Relaxed structures: HfTeS2

Sheets with different numbers of (001) layers were taken from layered HfTeS2, stacked as in the bulk. Indices refer to the conventional cell of the ordered crystal (P21/m). Each sheet stands free in vacuum, and its atoms and in-plane lattice relaxed.

A sheet of HfTeS2 (P21/m), 1 layer, relaxed in PBE+D3(BJ) (GPAW) (doubtful: differences from other cells or methods may come from unequal k-meshes, smearings or other settings):
8
Lattice="5.1022 0 0 0 3.6682 0 0 0 19.6132" pbc="T T F"
Te 4.123 2.751 6.491
S 1.613 2.751 7.022
Hf 2.804 0.917 8.426
S 0.23 0.917 9.361
S 2.806 2.751 10.252
Hf 0.232 2.751 11.188
S 1.423 0.917 12.591
Te 4.015 0.917 13.122

A sheet of HfTeS2 (P21/m), 2 layers, relaxed in PBE+D3(BJ) (GPAW):
16
Lattice="5.1068 0 0 0 3.6584 0 0 0 28.9898" pbc="T T F"
Te 4.129 2.744 6.488
S 1.619 2.744 7.019
Hf 2.807 0.915 8.43
S 0.23 0.915 9.358
S 2.805 2.744 10.257
Hf 0.229 2.744 11.192
S 1.412 0.915 12.597
Te 3.998 0.915 13.107
Te 2.08 2.744 15.883
S 4.665 2.744 16.393
Hf 0.742 0.915 17.798
S 3.273 0.915 18.733
S 0.741 2.744 19.632
Hf 3.271 2.744 20.56
S 4.458 0.915 21.971
Te 1.949 0.915 22.501
